Relaxed structures from a DFT study of interstitial Cu in Y2O3 (Ia-3)

They can include metastable forms and reference structures, such as a clean host or a free molecule. Learned potentials proposed many of the starting structures, and made any amorphous part.

A periodic cell (CuO48Y32, charge +1), relaxed in r2SCAN:
81
Lattice="0 0 -10.6087 0 10.6087 0 10.6087 0 0" pbc="T T T"
O 3.813 1.373 -9.577
O 6.783 3.908 -9.58
O 1.474 6.664 -9.583
O 9.078 9.192 -9.587
O 9.631 1.391 -9.187
O 1.01 3.811 -9.235
O 6.317 6.78 -9.24
O 4.259 9.116 -9.239
O 1.371 9.519 -9.153
O 6.665 1.052 -9.14
O 3.903 4.248 -9.128
O 9.193 6.3 -9.142
Y 5.29 2.665 -8.315
Y 10.565 7.843 -8.339
Y 8.205 -0.001 -7.962
Y 2.301 5.296 -7.966
Y 7.569 5.296 -7.966
Y 3.093 10.603 -7.965
Cu 0.344 10.576 -7.94
Y 10.563 2.745 -7.597
Y 5.288 7.931 -7.614
O 1.366 1.078 -6.774
O 9.194 4.291 -6.791
O 3.9 6.348 -6.803
O 6.666 9.543 -6.793
O 4.259 1.481 -6.69
O 6.315 3.818 -6.69
O 1.01 6.778 -6.696
O 9.639 9.208 -6.746
O 1.474 3.928 -6.35
O 6.785 6.687 -6.351
O 3.813 9.226 -6.352
O 9.067 1.398 -6.345
Y 2.656 2.322 -5.298
Y 7.918 3.005 -5.303
Y 5.28 5.312 -5.305
Y 10.59 5.304 -5.292
Y 2.619 7.621 -5.319
Y 7.944 8.301 -5.314
Y 5.292 10.6 -5.291
Y 10.545 0.052 -5.187
O 6.774 1.373 -4.259
O 3.795 3.925 -4.267
O 9.094 6.685 -4.276
O 1.458 9.247 -4.267
O 1.051 1.519 -3.915
O 9.542 3.806 -3.929
O 4.225 6.801 -3.94
O 6.347 9.094 -3.944
O 3.917 1.042 -3.817
O 6.654 4.263 -3.815
O 1.359 6.348 -3.82
O 9.2 9.555 -3.805
Y 5.287 2.657 -2.996
Y 10.593 7.933 -3.007
Y 2.975 5.298 -2.661
Y 8.277 5.297 -2.661
Y 2.313 10.602 -2.659
Y 7.574 10.602 -2.66
Y 10.594 2.661 -2.312
Y 5.288 7.938 -2.327
O 9.202 1.038 -1.514
O 1.36 4.248 -1.502
O 6.654 6.332 -1.509
O 3.918 9.552 -1.504
O 6.347 1.501 -1.378
O 4.227 3.796 -1.384
O 9.543 6.787 -1.391
O 1.05 9.079 -1.403
O 1.462 1.349 -1.053
O 3.796 6.672 -1.055
O 6.774 9.223 -1.06
O 9.094 3.909 -1.048
Y 10.548 10.548 -0.121
Y 7.944 2.294 -0.007
Y 2.622 2.976 -0.004
Y 5.282 5.285 -0.017
Y 10.589 5.286 -0.03
Y 7.919 7.589 -0.02
Y 2.656 8.274 -0.023
Y 5.29 10.605 -0.03

A periodic cell (CuO48Y32, charge +3), relaxed in r2SCAN:
81
Lattice="0 0 -10.6087 0 10.6087 0 10.6087 0 0" pbc="T T T"
Y 2.653 2.994 -10.606
O 3.807 1.378 -9.571
O 6.747 3.88 -9.633
O 1.447 6.702 -9.531
O 6.318 6.769 -9.313
O 4.21 9.107 -9.261
O 9.566 1.469 -9.228
O 1.027 3.826 -9.23
O 8.805 9.099 -9.248
O 6.669 1.063 -9.079
O 3.904 4.271 -9.137
O 1.347 9.621 -9.134
O 9.065 6.648 -8.815
Y 5.256 2.652 -8.315
Y 0.169 8.036 -8.187
Y 3 0.019 -7.963
Y 7.605 5.095 -8.026
Cu 7.956 7.955 -7.956
Y 8.307 0.206 -7.885
Y 2.304 5.284 -7.949
Y 5.134 7.875 -7.725
Y 0.048 2.651 -7.598
O 6.848 9.261 -7.096
O 1.399 1.031 -6.775
O 9.244 4.239 -6.833
O 3.957 6.29 -6.778
O 4.277 1.476 -6.682
O 6.346 3.833 -6.684
O 1.094 6.804 -6.651
O 7.106 6.811 -6.663
O 9.594 9.142 -6.598
O 3.856 9.209 -6.381
O 9.164 1.423 -6.279
O 1.496 3.924 -6.341
Y 0.036 0.025 -5.251
Y 5.247 0.013 -5.268
Y 2.651 2.308 -5.307
Y 7.97 3.012 -5.278
Y 5.267 5.241 -5.266
Y 0.005 5.304 -5.303
Y 2.673 7.612 -5.268
Y 8.044 8.319 -5.15
O 6.79 1.363 -4.309
O 3.841 3.923 -4.288
O 9.113 6.674 -4.223
O 1.528 9.23 -4.234
O 6.346 9.118 -3.976
O 1.076 1.517 -3.896
O 9.569 3.823 -3.917
O 4.284 6.771 -3.94
O 3.948 1.014 -3.832
O 6.686 4.258 -3.809
O 1.382 6.339 -3.807
O 9.262 9.565 -3.749
Y 5.312 2.641 -2.992
Y 0.039 7.946 -2.965
Y 7.607 0.025 -2.663
Y 2.988 5.293 -2.66
Y 2.316 0.009 -2.643
Y 8.305 5.277 -2.64
Y 10.6 2.661 -2.311
Y 5.264 7.964 -2.339
O 6.65 6.346 -1.554
O 9.226 1.044 -1.494
O 1.356 4.289 -1.471
O 3.922 9.571 -1.495
O 6.343 1.48 -1.387
O 4.227 3.784 -1.407
O 1.019 9.14 -1.364
O 9.566 6.793 -1.327
O 3.775 6.682 -1.069
O 6.799 9.237 -1.08
O 1.462 1.379 -1.015
O 9.122 3.94 -0.994
Y 7.868 7.592 -0.153
Y 5.266 5.277 -0.053
Y 5.298 -0.001 0
Y 0.037 0.061 -0.037
Y 7.942 2.291 -0.025
Y 0.057 5.289 -0.034
Y 2.63 8.299 -0.034

A periodic cell (CuO48Y32, charge +3, atomic moments summing to 1.8 μB), relaxed in r2SCAN:
81
Lattice="0 0 -10.6087 0 10.6087 0 10.6087 0 0" pbc="T T T"
Y 2.646 2.994 -10.606
O 3.798 1.381 -9.57
O 6.761 3.935 -9.605
O 1.49 6.673 -9.549
O 8.923 9.166 -9.368
O 4.213 9.096 -9.251
O 9.539 1.492 -9.229
O 1.037 3.799 -9.217
O 6.537 6.975 -9.17
O 6.649 1.074 -9.102
O 3.919 4.29 -9.131
O 1.353 9.602 -9.139
O 9.164 6.536 -8.93
Y 5.255 2.659 -8.31
Y 0.175 7.969 -8.263
Y 2.981 0.02 -7.969
Y 7.638 5.114 -7.975
Cu 7.947 7.949 -7.954
Y 8.255 0.174 -7.933
Y 2.303 5.267 -7.937
Y 0.028 2.628 -7.597
Y 5.111 7.927 -7.643
O 6.729 9.361 -6.977
O 1.364 0.998 -6.776
O 9.243 4.213 -6.805
O 3.931 6.295 -6.767
O 4.248 1.488 -6.69
O 6.353 3.796 -6.679
O 1.072 6.799 -6.655
O 9.357 8.921 -6.738
O 6.972 6.731 -6.539
O 3.795 9.223 -6.358
O 9.13 1.353 -6.302
O 1.485 3.906 -6.336
Y 0.008 0.002 -5.257
Y 5.247 0.012 -5.292
Y 2.638 2.294 -5.302
Y 7.964 2.981 -5.273
Y 5.285 5.25 -5.282
Y 10.607 5.285 -5.293
Y 2.655 7.594 -5.261
Y 7.925 8.256 -5.116
O 6.767 1.365 -4.296
O 3.824 3.919 -4.278
O 1.483 9.215 -4.255
O 9.096 6.649 -4.216
O 1.014 1.46 -3.924
O 9.563 3.8 -3.911
O 4.287 6.769 -3.928
O 6.292 9.134 -3.939
O 3.916 1.015 -3.83
O 6.682 4.248 -3.807
O 1.378 6.33 -3.805
O 9.222 9.543 -3.804
Y 5.292 2.639 -3
Y 0.018 7.932 -2.987
Y 7.591 0.031 -2.665
Y 2.991 5.295 -2.655
Y 8.3 5.256 -2.633
Y 2.293 10.6 -2.643
Y 10.6 2.648 -2.299
Y 5.264 7.964 -2.311
O 9.21 1.039 -1.491
O 1.367 4.272 -1.468
O 6.67 6.353 -1.495
O 3.905 9.566 -1.492
O 6.328 1.487 -1.388
O 4.27 3.826 -1.374
O 9.601 6.761 -1.359
O 0.996 9.126 -1.369
O 6.795 9.247 -1.082
O 1.46 1.369 -1.02
O 9.125 3.922 -1.002
O 3.8 6.681 -1.043
Y 7.968 7.641 -0.184
Y -0.001 0.038 -0.016
Y 5.285 0.002 -0.005
Y 7.927 2.307 -0.025
Y 0.037 5.275 -0.005
Y 5.275 5.285 -0.042
Y 2.629 8.302 -0.037

A periodic cell (CuO48Y32, charge -1), relaxed in r2SCAN:
81
Lattice="0 0 -10.6087 0 10.6087 0 10.6087 0 0" pbc="T T T"
Y 2.674 8.299 -10.601
Y 5.328 10.583 -10.585
O 9.232 9.235 -9.737
O 3.82 1.36 -9.56
O 6.796 3.888 -9.569
O 1.506 6.676 -9.583
O 9.583 1.503 -9.234
O 1.049 3.8 -9.247
O 9.236 6.177 -9.234
O 6.18 6.68 -9.238
O 4.268 9.122 -9.206
O 6.706 1.034 -9.122
O 3.922 4.222 -9.111
O 1.415 9.571 -9.117
Y 5.312 2.627 -8.299
Y 0.013 7.945 -8.33
Y 8.332 0.004 -7.967
Y 2.308 5.297 -7.972
Cu 7.965 7.938 -7.977
Y 2.995 0.005 -7.938
Y 7.578 5.289 -7.939
Y 10.6 2.672 -7.613
Y 5.299 7.973 -7.575
O 1.383 1.083 -6.799
O 9.206 4.266 -6.791
O 3.889 6.343 -6.797
O 4.252 1.504 -6.663
O 6.328 3.796 -6.676
O 1.037 6.79 -6.705
O 9.749 9.242 -6.677
O 6.671 9.743 -6.675
O 1.484 3.942 -6.352
O 9.115 1.414 -6.341
O 3.797 9.235 -6.328
O 6.672 6.674 -6.167
Y 0.006 0.05 -5.286
Y 5.287 0.006 -5.253
Y 2.648 2.327 -5.299
Y 7.938 2.994 -5.297
Y 5.253 5.287 -5.296
Y 10.585 5.327 -5.328
Y 2.63 7.613 -5.311
Y 7.971 8.33 -5.305
O 9.122 6.705 -4.269
O 1.504 9.248 -4.251
O 6.798 1.382 -4.221
O 3.78 3.917 -4.228
O 1.073 1.523 -3.915
O 9.559 3.817 -3.942
O 4.219 6.799 -3.92
O 6.343 9.114 -3.891
O 3.917 1.073 -3.778
O 6.664 4.251 -3.8
O 1.36 6.352 -3.819
O 9.234 9.583 -3.801
Y 5.301 2.649 -2.974
Y 0.005 7.974 -2.999
Y 2.975 5.301 -2.652
Y 8.3 5.309 -2.676
Y 2.326 0.003 -2.647
Y 7.613 10.6 -2.633
Y 0.002 2.654 -2.325
Y 5.297 7.938 -2.31
O 9.247 1.049 -1.504
O 1.385 4.232 -1.519
O 6.676 6.326 -1.508
O 3.942 9.559 -1.484
O 6.353 1.483 -1.36
O 4.232 3.783 -1.383
O 9.57 6.794 -1.417
O 1.08 9.111 -1.382
O 1.521 1.385 -1.069
O 9.112 3.921 -1.08
O 3.801 6.664 -1.049
O 6.791 9.206 -1.04
Y 0.046 0.013 -0.006
Y 7.974 2.306 -0.004
Y 2.655 2.976 -0.001
Y 0.013 5.296 -0.045
Y 5.298 5.256 -0.012
Y 7.945 7.578 -0.022

A periodic cell (CuO48Y32, charge -3), relaxed in r2SCAN:
81
Lattice="0 0 -10.6087 0 10.6087 0 10.6087 0 0" pbc="T T T"
Y 2.661 2.959 -10.607
Y 7.889 7.626 -10.558
Y 2.654 8.295 -10.59
Y 5.407 10.506 -10.506
O 9.327 9.182 -9.808
O 3.838 1.349 -9.551
O 6.795 3.886 -9.588
O 1.498 6.658 -9.585
O 9.585 1.495 -9.253
O 1.051 3.778 -9.257
O 9.18 6.107 -9.327
O 6.101 6.584 -9.178
O 4.203 9.106 -9.199
O 6.714 1.102 -9.106
O 3.908 4.203 -9.115
O 1.418 9.59 -9.12
Y 5.322 2.648 -8.295
Y 10.559 7.887 -8.287
Y 2.318 5.296 -7.972
Cu 7.965 7.941 -7.955
Y 8.288 10.549 -8.025
Y 2.987 0.005 -7.94
Y 7.622 5.352 -7.887
Y 10.589 2.651 -7.616
Y 5.36 8.026 -7.624
O 1.396 1.098 -6.797
O 9.196 4.196 -6.807
O 3.887 6.319 -6.792
O 4.251 1.524 -6.655
O 6.326 3.806 -6.659
O 1.105 6.805 -6.714
O 9.814 9.327 -6.733
O 6.729 9.809 -6.585
O 1.463 3.954 -6.362
O 9.116 1.415 -6.322
O 3.806 9.253 -6.327
O 6.585 6.73 -6.101
Y 10.502 5.409 -5.41
Y 8.025 8.286 -5.358
Y 0.001 0.062 -5.292
Y 2.642 2.345 -5.306
Y 7.939 2.985 -5.297
Y 5.241 5.291 -5.3
Y 2.652 7.615 -5.322
Y 5.291 0.001 -5.241
O 1.523 9.255 -4.253
O 6.795 1.395 -4.206
O 3.768 3.917 -4.217
O 9.105 6.714 -4.198
O 9.549 3.838 -3.954
O 1.082 1.534 -3.917
O 4.206 6.796 -3.906
O 6.321 9.118 -3.886
O 3.915 1.084 -3.769
O 6.656 4.252 -3.777
O 1.349 6.358 -3.839
O 9.252 9.585 -3.808
Y 5.305 2.643 -2.96
Y 0.007 7.971 -2.987
Y 2.96 5.306 -2.659
Y 8.296 5.322 -2.653
Y 7.616 10.59 -2.651
Y 2.343 10.607 -2.644
Y 10.606 2.662 -2.344
Y 5.298 7.941 -2.316
O 9.256 1.052 -1.525
O 1.386 4.22 -1.534
O 6.66 6.326 -1.495
O 3.954 9.554 -1.466
O 6.361 1.466 -1.35
O 4.221 3.77 -1.386
O 9.591 6.795 -1.416
O 1.098 9.116 -1.396
O 1.533 1.387 -1.085
O 9.115 3.908 -1.096
O 6.807 9.199 -1.104
O 3.782 6.656 -1.049
Y 0.01 5.301 -0.06
Y 0.061 0.011 -0.003
Y 7.972 2.315 -0.005
Y 5.303 5.242 -0.01

A periodic cell (CuO48Y32, charge -2, atomic moments summing to 0.6 μB), relaxed in r2SCAN:
81
Lattice="0 0 -10.6087 0 10.6087 0 10.6087 0 0" pbc="T T T"
Y 2.657 2.966 -10.608
Y 7.918 7.6 -10.595
Y 2.663 8.296 -10.595
Y 5.367 10.543 -10.545
O 9.282 9.206 -9.77
O 3.83 1.353 -9.554
O 6.798 3.888 -9.576
O 1.501 6.666 -9.583
O 1.05 3.79 -9.252
O 9.206 6.146 -9.281
O 9.584 1.498 -9.244
O 6.142 6.628 -9.205
O 4.233 9.114 -9.203
O 6.709 1.069 -9.116
O 3.917 4.211 -9.115
O 1.415 9.577 -9.115
Y 5.318 2.638 -8.296
Y 10.591 7.919 -8.309
Y 2.315 5.297 -7.973
Cu 7.96 7.946 -7.968
Y 8.311 10.585 -7.994
Y 2.989 0.005 -7.938
Y 7.599 5.319 -7.916
Y 10.594 2.661 -7.615
Y 5.327 7.997 -7.601
O 1.388 1.091 -6.796
O 9.203 4.23 -6.797
O 3.89 6.335 -6.797
O 4.251 1.513 -6.659
O 6.328 3.802 -6.667
O 1.072 6.796 -6.709
O 9.777 9.284 -6.706
O 6.703 9.774 -6.628
O 1.473 3.949 -6.357
O 9.114 1.413 -6.334
O 3.803 9.245 -6.329
O 6.63 6.704 -6.138
Y 10.546 5.367 -5.367
Y 0.001 0.054 -5.29
Y 2.645 2.337 -5.302
Y 7.938 2.988 -5.297
Y 5.248 5.291 -5.301
Y 2.642 7.616 -5.318
Y 7.996 8.309 -5.329
Y 5.291 0.002 -5.248
O 1.513 9.252 -4.252
O 6.796 1.387 -4.211
O 3.775 3.918 -4.223
O 9.115 6.709 -4.234
O 1.078 1.527 -3.917
O 9.555 3.829 -3.949
O 4.211 6.796 -3.915
O 6.334 9.114 -3.89
O 3.917 1.079 -3.774
O 6.66 4.251 -3.79
O 1.354 6.356 -3.83
O 9.244 9.584 -3.805
Y 5.303 2.646 -2.965
Y 0.005 7.973 -2.991
Y 2.966 5.303 -2.656
Y 8.297 5.317 -2.665
Y 2.336 0 -2.646
Y 7.616 10.593 -2.642
Y 0 2.657 -2.336
Y 5.298 7.938 -2.315
O 9.252 1.051 -1.513
O 1.384 4.225 -1.525
O 6.667 6.327 -1.5
O 3.949 9.554 -1.474
O 6.357 1.473 -1.353
O 4.224 3.777 -1.383
O 9.578 6.797 -1.415
O 1.09 9.114 -1.388
O 1.527 1.385 -1.078
O 9.114 3.916 -1.09
O 3.792 6.66 -1.05
O 6.798 9.202 -1.073
Y 0.01 5.301 -0.052
Y 0.053 0.011 -0.002
Y 7.974 2.312 -0.005
Y 5.302 5.249 -0.011

A periodic cell (CuO48Y32, atomic moments summing to 0.8 μB), relaxed in r2SCAN:
81
Lattice="0 0 -10.6087 0 10.6087 0 10.6087 0 0" pbc="T T T"
O 3.811 1.371 -9.586
O 6.747 3.94 -9.584
O 1.464 6.639 -9.593
O 9.062 9.204 -9.615
O 9.395 1.681 -9.312
O 1.022 3.8 -9.236
O 6.323 6.781 -9.239
O 4.295 9.097 -9.243
O 6.636 1.042 -9.144
O 3.897 4.252 -9.128
O 9.191 6.303 -9.143
O 1.468 9.427 -9.107
Y 5.294 2.656 -8.322
Y 10.558 7.858 -8.328
Y 8.294 0.037 -7.99
Y 2.288 5.282 -7.965
Y 7.577 5.287 -7.969
Y 3.137 10.594 -7.959
Cu 0.463 10.57 -7.934
Y 10.556 2.663 -7.641
Y 5.316 7.94 -7.61
O 9.203 4.272 -6.804
O 3.905 6.343 -6.811
O 6.693 9.562 -6.806
O 1.47 1.014 -6.683
O 4.294 1.489 -6.683
O 6.317 3.817 -6.695
O 1.02 6.771 -6.701
O 9.595 9.094 -6.673
O 1.47 3.903 -6.356
O 6.792 6.676 -6.351
O 9.07 1.398 -6.301
O 3.841 9.213 -6.338
Y 2.656 2.305 -5.288
Y 7.925 3.014 -5.307
Y 5.28 5.309 -5.314
Y 10.594 5.289 -5.309
Y 2.623 7.619 -5.323
Y 7.954 8.297 -5.32
Y 5.319 10.602 -5.298
Y 10.543 0.031 -5.2
O 6.783 1.381 -4.262
O 3.795 3.932 -4.271
O 9.108 6.681 -4.276
O 1.467 9.234 -4.251
O 1.033 1.509 -3.898
O 9.546 3.808 -3.935
O 4.23 6.8 -3.946
O 6.338 9.098 -3.939
O 3.911 1.031 -3.812
O 6.652 4.269 -3.817
O 1.362 6.342 -3.825
O 9.204 9.548 -3.787
Y 5.28 2.652 -3.011
Y 10.598 7.941 -2.991
Y 2.975 5.297 -2.664
Y 8.276 5.314 -2.676
Y 7.574 10.598 -2.656
Y 2.289 10.603 -2.638
Y 10.578 2.659 -2.304
Y 5.28 7.945 -2.329
O 9.192 1.046 -1.525
O 1.359 4.252 -1.505
O 6.647 6.335 -1.515
O 3.9 9.545 -1.504
O 6.288 1.464 -1.419
O 4.234 3.799 -1.387
O 9.545 6.788 -1.388
O 1.015 9.114 -1.365
O 9.076 3.942 -1.082
O 3.787 6.669 -1.063
O 6.769 9.21 -1.067
O 1.454 1.366 -1.037
Y 7.87 2.353 -0.064
Y 10.531 0.019 -0.019
Y 2.623 2.977 -0.001
Y 5.265 5.302 -0.013
Y 10.582 5.274 -0.022
Y 7.92 7.589 -0.024
Y 2.645 8.272 -0.017
Y 5.298 10.594 -0.026

A periodic cell (CuO48Y32, charge +2, atomic moments summing to 0.9 μB), relaxed in r2SCAN:
81
Lattice="0 0 -10.6087 0 10.6087 0 10.6087 0 0" pbc="T T T"
Y 2.643 3.001 -10.606
Y 0.023 5.306 -10.604
O 3.806 1.381 -9.576
O 6.758 3.896 -9.616
O 1.479 6.694 -9.542
O 6.341 6.799 -9.286
O 4.224 9.112 -9.252
O 8.924 9.159 -9.35
O 9.564 1.5 -9.229
O 1.029 3.828 -9.221
O 6.671 1.064 -9.097
O 3.912 4.275 -9.133
O 1.36 9.606 -9.134
O 9.127 6.543 -8.932
Y 5.265 2.653 -8.316
Y 0.14 8.006 -8.235
Y 2.995 0.018 -7.967
Y 7.608 5.136 -8.001
Cu 7.956 7.955 -7.956
Y 8.305 0.166 -7.91
Y 2.308 5.284 -7.945
Y 5.163 7.905 -7.677
Y 0.039 2.65 -7.596
O 6.785 9.367 -6.98
O 1.392 1.028 -6.778
O 9.241 4.238 -6.814
O 3.943 6.305 -6.778
O 4.275 1.474 -6.691
O 6.348 3.803 -6.683
O 1.079 6.799 -6.66
O 6.989 6.752 -6.562
O 9.571 9.112 -6.626
O 3.824 9.216 -6.37
O 9.154 1.406 -6.296
O 1.497 3.921 -6.336
Y 0.023 0.01 -5.266
Y 2.661 2.301 -5.307
Y 7.971 3.003 -5.28
Y 0.004 5.301 -5.302
Y 5.307 5.275 -5.292
Y 2.665 7.606 -5.273
Y 5.281 10.605 -5.308
Y 8.003 8.306 -5.172
O 6.793 1.363 -4.302
O 3.847 3.93 -4.294
O 9.116 6.673 -4.23
O 1.513 9.228 -4.241
O 6.338 9.12 -3.954
O 1.065 1.509 -3.902
O 9.575 3.815 -3.914
O 4.287 6.779 -3.939
O 3.947 1.01 -3.84
O 6.692 4.26 -3.813
O 1.384 6.337 -3.81
O 9.248 9.561 -3.763
Y 5.309 2.643 -3.009
Y 0.032 7.946 -2.975
Y 7.602 0.023 -2.661
Y 2.996 5.294 -2.659
Y 2.308 0.008 -2.644
Y 8.31 5.279 -2.643
Y 10.603 2.659 -2.294
Y 5.271 7.965 -2.328
O 9.22 1.041 -1.49
O 1.357 4.292 -1.464
O 6.664 6.35 -1.54
O 3.919 9.574 -1.493
O 6.337 1.487 -1.39
O 4.238 3.793 -1.402
O 1.017 9.132 -1.364
O 9.574 6.79 -1.349
O 3.79 6.684 -1.062
O 6.796 9.238 -1.073
O 1.457 1.372 -1.009
O 9.119 3.939 -1.001
Y 7.909 7.605 -0.131
Y 5.3 0.001 -0.001
Y 10.605 0.027 -0.011
Y 7.94 2.299 -0.023
Y 5.28 5.292 -0.037
Y 2.638 8.304 -0.03

A periodic cell (CuO48Y32, charge +2, atomic moments summing to 0.9 μB), relaxed in r2SCAN:
81
Lattice="0 0 -10.6087 0 10.6087 0 10.6087 0 0" pbc="T T T"
O 3.802 1.366 -9.587
O 6.758 3.892 -9.617
O 1.471 6.678 -9.56
O 8.994 9.193 -9.439
O 9.561 1.5 -9.251
O 6.378 6.815 -9.267
O 4.217 9.09 -9.265
O 1.028 3.809 -9.236
O 1.369 9.598 -9.156
O 6.667 1.046 -9.114
O 3.912 4.266 -9.142
O 9.105 6.566 -8.907
Y 5.263 2.635 -8.328
Y 0.145 8.002 -8.256
Y 2.991 0.002 -7.981
Y 7.589 5.126 -7.983
Y 2.297 5.269 -7.958
Cu 7.939 7.933 -8.01
Y 8.313 0.141 -7.949
Y 5.143 7.879 -7.679
Y 0.027 2.634 -7.613
O 6.809 9.294 -7.054
O 1.38 1.009 -6.797
O 9.233 4.222 -6.826
O 3.917 6.283 -6.782
O 4.262 1.461 -6.703
O 6.338 3.767 -6.69
O 1.071 6.785 -6.674
O 9.548 9.082 -6.662
O 6.896 6.672 -6.488
O 1.488 3.903 -6.353
O 3.823 9.203 -6.378
O 9.14 1.38 -6.318
Y 2.646 2.29 -5.317
Y 7.961 2.979 -5.293
Y 5.311 5.268 -5.305
Y 10.607 5.282 -5.315
Y 2.655 7.589 -5.284
Y 0.01 10.596 -5.286
Y 5.259 10.601 -5.306
Y 7.98 8.267 -5.201
O 6.78 1.347 -4.311
O 3.828 3.907 -4.291
O 1.5 9.21 -4.259
O 9.113 6.653 -4.247
O 6.327 9.104 -3.981
O 3.936 0.994 -3.853
O 1.047 1.485 -3.924
O 9.568 3.796 -3.928
O 4.274 6.763 -3.945
O 6.686 4.236 -3.817
O 1.379 6.32 -3.822
O 9.232 9.537 -3.791
Y 5.297 2.634 -3.016
Y 0.022 7.929 -2.996
Y 7.597 0.005 -2.68
Y 2.994 5.279 -2.67
Y 8.303 5.262 -2.66
Y 2.295 10.602 -2.657
Y 10.603 2.64 -2.309
Y 5.268 7.95 -2.342
O 9.212 1.032 -1.514
O 1.355 4.279 -1.474
O 6.667 6.342 -1.54
O 3.913 9.558 -1.511
O 6.331 1.472 -1.402
O 4.249 3.792 -1.4
O 9.575 6.77 -1.364
O 1.012 9.116 -1.387
O 3.795 6.671 -1.068
O 6.789 9.225 -1.093
O 1.461 1.364 -1.032
O 9.116 3.924 -1.018
Y 7.928 7.61 -0.155
Y 10.591 0.006 -0.027
Y 7.936 2.29 -0.038
Y 2.644 2.986 -0.011
Y 0.024 5.284 -0.015
Y 5.281 5.286 -0.043
Y 2.632 8.291 -0.047
Y 5.292 10.595 -0.016

A periodic cell (CuO48Y32, charge +2, atomic moments summing to 1 μB), relaxed in r2SCAN:
81
Lattice="0 0 -10.6087 0 10.6087 0 10.6087 0 0" pbc="T T T"
Y 0.002 0.054 -10.591
Y 2.657 3.005 -10.605
Y 5.306 5.307 -10.599
Y 10.584 5.283 -10.576
Y 7.91 7.622 -10.586
Y 2.672 8.326 -10.582
O 3.799 1.394 -9.552
O 6.796 3.935 -9.556
O 9.102 9.261 -9.576
O 1.473 6.703 -9.53
O 9.544 1.528 -9.239
O 1.045 3.825 -9.226
O 6.324 6.805 -9.212
O 4.25 9.146 -9.214
O 6.67 1.054 -9.119
O 3.909 4.287 -9.094
O 9.207 6.36 -9.111
O 1.368 9.599 -9.115
Y 10.579 7.991 -8.42
Y 5.296 2.665 -8.303
Y 8.261 0.036 -7.983
Y 2.325 5.308 -7.98
Y 2.978 0.026 -7.941
Y 7.599 5.314 -7.942
Y 10.59 2.693 -7.639
Y 5.269 7.972 -7.621
O 1.347 1.092 -6.783
O 9.237 4.286 -6.768
O 3.868 6.377 -6.773
O 6.663 9.577 -6.797
O 4.249 1.52 -6.678
O 6.332 3.82 -6.678
O 9.54 9.12 -6.7
O 0.92 6.966 -6.562
O 9.072 1.414 -6.37
O 1.514 3.973 -6.363
O 6.743 6.684 -6.332
O 3.806 9.256 -6.318
Cu 10.508 8.105 -5.414
Y 5.284 0.05 -5.302
Y 10.568 0.23 -5.27
Y 2.675 2.344 -5.306
Y 7.918 3.023 -5.301
Y 5.28 5.284 -5.299
Y 7.767 8.307 -5.291
Y 0.029 5.186 -5.231
Y 2.763 7.63 -5.24
O 6.805 1.385 -4.255
O 9.215 6.74 -4.335
O 1.377 9.194 -4.327
O 3.799 3.938 -4.24
O 1.048 1.548 -3.909
O 9.547 3.805 -3.9
O 4.296 6.798 -3.894
O 6.304 9.146 -3.904
O 9.276 9.463 -3.906
O 3.906 1.056 -3.807
O 6.674 4.284 -3.805
O 1.388 6.375 -3.756
Y 5.301 2.66 -2.984
Y 0.026 7.922 -2.788
Y 2.298 0.024 -2.642
Y 7.606 0.009 -2.641
Y 3.008 5.306 -2.612
Y 8.284 5.307 -2.638
Y 10.603 2.677 -2.268
Y 5.293 7.97 -2.266
O 9.239 1.031 -1.52
O 1.366 4.285 -1.472
O 6.68 6.354 -1.483
O 3.902 9.585 -1.489
O 6.354 1.479 -1.396
O 4.267 3.809 -1.36
O 9.526 6.777 -1.335
O 1.06 9.153 -1.341
O 1.503 1.392 -1.053
O 9.091 3.939 -1.045
O 3.805 6.697 -1.012
O 6.789 9.246 -1.038
Y 5.285 0.023 0
Y 7.931 2.32 -0.009

A periodic cell (CuO48Y32, charge +1), relaxed in r2SCAN:
81
Lattice="0 0 -10.6087 0 10.6087 0 10.6087 0 0" pbc="T T T"
Y 7.945 2.262 -10.591
Y 2.648 2.969 -10.601
Y 0.018 5.282 -10.571
Y 5.278 5.288 -10.594
Y 7.944 7.604 -10.584
Y 2.648 8.28 -10.604
Y 10.606 10.583 -10.594
O 3.8 1.349 -9.568
O 6.781 3.896 -9.579
O 1.486 6.665 -9.551
O 9.109 9.209 -9.553
O 9.56 1.47 -9.216
O 1.038 3.783 -9.215
O 6.337 6.777 -9.212
O 4.251 9.098 -9.227
O 6.672 1.01 -9.121
O 3.912 4.236 -9.102
O 9.221 6.321 -9.103
O 1.369 9.536 -9.107
Y 5.287 2.612 -8.309
Y 10.599 7.935 -8.284
Y 2.283 5.285 -7.965
Y 7.596 5.255 -8.009
Y 2.979 10.593 -7.959
Y 8.299 10.596 -7.969
Y 10.603 2.629 -7.606
Y 5.279 7.963 -7.618
O 1.365 1.029 -6.795
O 9.208 4.258 -6.756
O 3.877 6.365 -6.834
O 6.67 9.571 -6.786
O 4.24 1.48 -6.675
O 6.322 3.772 -6.696
O 1.016 6.765 -6.659
O 9.563 9.12 -6.678
O 6.756 6.677 -6.369
O 9.117 1.351 -6.35
O 1.494 3.901 -6.334
O 3.794 9.226 -6.341
Y 5.102 5.216 -5.385
Y 2.628 2.265 -5.293
Y 7.96 2.92 -5.313
Y 0.05 5.244 -5.271
Y 2.62 7.617 -5.3
Y 7.948 8.417 -5.304
Y 0.009 10.597 -5.297
Y 5.27 10.606 -5.293
Cu 7.677 5.707 -5.02
O 6.774 1.379 -4.243
O 3.768 3.885 -4.238
O 9.114 6.675 -4.225
O 1.479 9.218 -4.244
O 4.23 6.755 -3.952
O 1.037 1.466 -3.912
O 9.554 3.773 -3.885
O 6.712 4.345 -3.894
O 6.331 9.127 -3.923
O 3.923 1.043 -3.783
O 1.358 6.344 -3.785
O 9.218 9.565 -3.808
Y 5.291 2.642 -2.993
Y 10.604 7.955 -2.97
Y 2.974 5.291 -2.625
Y 2.308 10.585 -2.633
Y 7.593 10.601 -2.628
Y 8.341 5.25 -2.484
Y 0.003 2.611 -2.284
Y 5.306 7.915 -2.324
O 9.219 1.014 -1.475
O 1.37 4.238 -1.475
O 6.683 6.31 -1.46
O 3.924 9.523 -1.5
O 6.329 1.481 -1.38
O 4.258 3.797 -1.376
O 1.036 9.093 -1.369
O 9.568 6.775 -1.346
O 1.491 1.348 -1.029
O 9.137 3.88 -0.974
O 3.805 6.662 -1.046
O 6.786 9.202 -1.045
Y 5.287 10.58 -0.009
